Relaxed structures: AgFeGa4Se8

In AgFeGa4Se8, one Se atom in 16 (site 2 of 4) was replaced by As, Br or Bi. All runs used one cell of 28 atoms, in which the atoms and the lattice relaxed.

AgFeGa4Se8 (P1), spin-polarized, relaxed in PBE:
28
Lattice="-6.4916 -2.7436 -0.0333 -1.8672 2.7441 -9.9295 6.4886 -8.2238 0.0363" pbc="T T T"
Se -3.842 -1.597 -9.173
Se 2.648 -4.337 -9.139
Ga 0.806 -2.819 -8.7
Ga -5.684 -0.079 -8.735
Se -1.205 -3.941 -7.909
Se -1.204 1.542 -7.91
Se -4.872 -4.069 -6.861
Se 1.618 -6.809 -6.826
Ga -0.343 -5.417 -6.212
Ga -0.341 0.066 -6.214
Se -2.316 -6.838 -5.664
Se -2.315 -1.355 -5.665
Fe -4.181 -5.425 -4.98
Fe 2.309 -8.165 -4.945
Se 0.447 -4.096 -4.262
Se -6.043 -1.356 -4.297
Ga -1.529 -8.161 -3.713
Ga -1.527 -2.677 -3.714
Se 3.002 -6.81 -3.065
Se -3.489 -4.07 -3.1
Se -0.666 -6.685 -2.018
Se -0.664 -1.201 -2.019
Ga 3.813 -8.304 -1.191
Ga -2.677 -5.564 -1.226
Se 1.971 -9.823 -0.752
Se 1.973 -4.34 -0.754
Ag -0.004 -8.253 0.002
Ag -0.002 -2.77 0.001

As substituting for Se (site 2 of 4) in AgFeGa4Se8 (P1), 1 in 16, spin-polarized, relaxed in PBE:
28
Lattice="-6.4906 -2.7114 -0.069 -1.8985 2.6567 -9.8648 6.525 -8.2151 -0.0198" pbc="T T T"
Ag -1.913 -5.691 -9.799
Se -3.856 -1.653 -9.177
Se 2.528 -4.577 -8.976
Ga -5.673 -0.087 -8.74
Ga 0.737 -2.917 -8.637
Se -1.305 -3.973 -7.878
Se -1.208 1.485 -7.921
As 1.665 -6.818 -6.887
Se -4.88 -4.103 -6.889
Ga -0.316 -5.442 -6.246
Ga -0.327 0.039 -6.232
Se -2.318 -6.834 -5.683
Se -2.299 -1.354 -5.675
Fe 2.419 -8.09 -5.034
Fe -4.183 -5.433 -4.988
Se -5.993 -1.245 -4.421
Se 0.426 -4.111 -4.255
Ga -1.484 -8.129 -3.762
Ga -1.519 -2.67 -3.719
Se 3.042 -6.786 -3.094
Se -3.473 -4.075 -3.121
Se -0.634 -6.754 -1.988
Se -0.681 -1.16 -2.033
Ga -2.633 -5.566 -1.269
Ga 3.8 -8.329 -1.246
Se 1.947 -9.832 -0.891
Se 2.006 -4.368 -0.778
Ag 0.043 -2.767 -0.056

Br substituting for Se (site 2 of 4) in AgFeGa4Se8 (P1), 1 in 16, spin-polarized, relaxed in PBE:
28
Lattice="-6.4728 -2.7427 -0.0157 -1.821 2.7115 -10.0416 6.5004 -8.2931 -0.0417" pbc="T T T"
Ag -1.769 -0.058 -10.054
Ag -1.848 -5.597 -10.04
Se -3.759 -1.676 -9.363
Se 2.692 -4.453 -9.27
Ga -5.754 -0.393 -9.23
Ga 0.889 -2.881 -8.839
Se -1.153 -3.981 -8.062
Se -1.163 1.517 -8
Se -4.802 -4.122 -6.955
Br 1.552 -6.864 -6.845
Ga -0.268 0.021 -6.299
Ga -0.455 -5.312 -6.212
Se -2.262 -6.905 -5.736
Se -2.264 -1.36 -5.712
Fe -4.126 -5.46 -5.052
Fe 2.401 -8.262 -4.97
Se -5.995 -1.38 -4.354
Se 0.469 -4.104 -4.298
Ga -1.443 -8.24 -3.78
Ga -1.507 -2.667 -3.734
Se -3.432 -4.124 -3.154
Se 3.065 -6.862 -3.123
Se -0.579 -6.765 -2.084
Se -0.638 -1.205 -2.03
Ga 3.878 -8.356 -1.253
Ga -2.599 -5.659 -1.321
Se 1.953 -9.825 -0.905
Se 2.002 -4.373 -0.782

Bi substituting for Se (site 2 of 4) in AgFeGa4Se8 (P1), 1 in 16, spin-polarized, relaxed in PBE:
28
Lattice="-6.5085 -2.6684 -0.1219 -1.9822 2.6089 -9.9854 6.6571 -8.3555 -0.0678" pbc="T T T"
Ag -1.808 -5.761 -9.952
Se -3.959 -1.752 -9.434
Se 2.519 -4.717 -9.105
Ga -5.824 -0.24 -9.119
Ga 0.698 -3.001 -8.74
Se -1.285 1.336 -8.061
Se -1.381 -4.008 -8.028
Bi 1.757 -6.872 -7.18
Se -4.888 -4.165 -7.038
Ga -0.303 -0.043 -6.355
Ga -0.431 -5.413 -6.319
Se -2.347 -6.906 -5.769
Se -2.247 -1.429 -5.705
Fe -4.21 -5.472 -5.089
Fe 2.726 -8.305 -4.964
Se -6.046 -1.063 -4.718
Se 0.395 -4.168 -4.305
Ga -1.399 -8.177 -3.877
Ga -1.509 -2.713 -3.712
Se -3.473 -4.135 -3.2
Se 3.189 -6.903 -3.1
Se -0.571 -6.852 -2.06
Se -0.685 -1.176 -2.031
Ga -2.596 -5.652 -1.402
Ga 3.928 -8.483 -1.296
Se 1.999 -9.917 -1.075
Se 2.063 -4.478 -0.799
Ag 0.093 -2.858 -0.116
